Relaxed structures: AgInTe2

In AgInTe2, every In atom was replaced by Al or Sc. Each began in the structure of AgInTe2, and the atoms and the lattice relaxed within its symmetry.

AgInTe2 (P-4m2), relaxed in rVV10 (VASP):
{"group": "P-4m2", "cell": {"a": 4.625, "c": 6.622}, "sites": [["Ag", "1a", 0, 0, 0], ["In", "1c", 0.5, 0.5, 0.5], ["Te", "2g", 0, 0.5, 0.2404]]}

AgInTe2 (P-4m2), relaxed in mBEEF (VASP):
{"group": "P-4m2", "cell": {"a": 4.563, "c": 6.507}, "sites": [["Ag", "1a", 0, 0, 0], ["In", "1c", 0.5, 0.5, 0.5], ["Te", "2g", 0, 0.5, 0.2416]]}

AgInTe2 (P-4m2), relaxed in LAK (VASP):
{"group": "P-4m2", "cell": {"a": 4.632, "c": 6.772}, "sites": [["Ag", "1a", 0, 0, 0], ["In", "1c", 0.5, 0.5, 0.5], ["Te", "2g", 0, 0.5, 0.2475]]}

AgAlTe2 (P-4m2), relaxed in rVV10 (VASP):
{"group": "P-4m2", "cell": {"a": 4.385, "c": 6.624}, "sites": [["Ag", "1a", 0, 0, 0], ["Al", "1c", 0.5, 0.5, 0.5], ["Te", "2g", 0, 0.5, 0.2638]]}

AgAlTe2 (P-4m2), relaxed in mBEEF (VASP):
{"group": "P-4m2", "cell": {"a": 4.319, "c": 6.527}, "sites": [["Ag", "1a", 0, 0, 0], ["Al", "1c", 0.5, 0.5, 0.5], ["Te", "2g", 0, 0.5, 0.2639]]}

AgAlTe2 (P-4m2), relaxed in LAK (VASP):
{"group": "P-4m2", "cell": {"a": 4.381, "c": 6.763}, "sites": [["Ag", "1a", 0, 0, 0], ["Al", "1c", 0.5, 0.5, 0.5], ["Te", "2g", 0, 0.5, 0.27]]}

AgScTe2 (P-4m2), relaxed in r2SCAN (our DFT code):
{"group": "P-4m2", "cell": {"a": 4.606, "c": 6.408}, "sites": [["Ag", "1a", 0, 0, 0], ["Sc", "1c", 0.5, 0.5, 0.5], ["Te", "2g", 0, 0.5, 0.2517]]}

AgScTe2 (P-4m2), relaxed in PBEsol (our DFT code):
{"group": "P-4m2", "cell": {"a": 4.561, "c": 6.277}, "sites": [["Ag", "1a", 0, 0, 0], ["Sc", "1c", 0.5, 0.5, 0.5], ["Te", "2g", 0, 0.5, 0.2477]]}

AgScTe2 (P-4m2), relaxed in mBEEF (VASP):
{"group": "P-4m2", "cell": {"a": 4.637, "c": 6.381}, "sites": [["Ag", "1a", 0, 0, 0], ["Sc", "1c", 0.5, 0.5, 0.5], ["Te", "2g", 0, 0.5, 0.2484]]}
